Relaxed structures: AlBN2

In AlBN2, every N atom was replaced by P, As or Sb. Each began in the structure of AlBN2, and the atoms and the lattice relaxed within its symmetry.

AlBN2 (Amm2), unstable to distortion according to a learned potential, relaxed in rVV10:
{"group": "Amm2", "cell": {"a": 6.569, "b": 2.789, "c": 15.012}, "sites": [["Al", "2a", 0, 0, 0.6779], ["Al", "2b", 0.5, 0, 0.108], ["Al", "2b", 0.5, 0, 0.429], ["B", "2a", 0, 0, 0.0044], ["B", "2a", 0, 0, 0.3528], ["B", "2b", 0.5, 0, 0.7703], ["N", "2a", 0, 0, 0.1024], ["N", "2a", 0, 0, 0.4532], ["N", "2a", 0, 0, 0.8041], ["N", "2b", 0.5, 0, 0.2252], ["N", "2b", 0.5, 0, 0.5432], ["N", "2b", 0.5, 0, 0.8627]]}

AlBP2 (Amm2), unstable to distortion according to a learned potential, relaxed in rVV10:
{"group": "Amm2", "cell": {"a": 7.34, "b": 3.523, "c": 19.054}, "sites": [["Al", "2a", 0, 0, 0.3275], ["Al", "2b", 0.5, 0, 0.5645], ["Al", "2b", 0.5, 0, 0.885], ["B", "2a", 0, 0, 0.0031], ["B", "2a", 0, 0, 0.6539], ["B", "2b", 0.5, 0, 0.2262], ["P", "2a", 0, 0, 0.2021], ["P", "2a", 0, 0, 0.5523], ["P", "2a", 0, 0, 0.9022], ["P", "2b", 0.5, 0, 0.1307], ["P", "2b", 0.5, 0, 0.4502], ["P", "2b", 0.5, 0, 0.7689]]}

AlBAs2 (Amm2), unstable to distortion according to a learned potential, relaxed in rVV10:
{"group": "Amm2", "cell": {"a": 7.486, "b": 3.702, "c": 19.913}, "sites": [["Al", "2a", 0, 0, 0.3291], ["Al", "2b", 0.5, 0, 0.5629], ["Al", "2b", 0.5, 0, 0.8845], ["As", "2a", 0, 0, 0.2045], ["As", "2a", 0, 0, 0.5535], ["As", "2a", 0, 0, 0.9026], ["As", "2b", 0.5, 0, 0.128], ["As", "2b", 0.5, 0, 0.4488], ["As", "2b", 0.5, 0, 0.7684], ["B", "2a", 0, 0, 0.0039], ["B", "2a", 0, 0, 0.656], ["B", "2b", 0.5, 0, 0.2245]]}

AlBSb2 (Amm2), unstable to distortion according to a learned potential, relaxed in rVV10:
{"group": "Amm2", "cell": {"a": 5.974, "b": 3.811, "c": 26.485}, "sites": [["Al", "2a", 0, 0, 0.7007], ["Al", "2b", 0.5, 0, 0.1225], ["Al", "2b", 0.5, 0, 0.435], ["B", "2a", 0, 0, 0.3594], ["B", "2a", 0, 0, 0.9873], ["B", "2b", 0.5, 0, 0.7681], ["Sb", "2a", 0, 0, 0.0713], ["Sb", "2a", 0, 0, 0.4438], ["Sb", "2a", 0, 0, 0.8138], ["Sb", "2b", 0.5, 0, 0.2235], ["Sb", "2b", 0.5, 0, 0.5559], ["Sb", "2b", 0.5, 0, 0.8522]]}
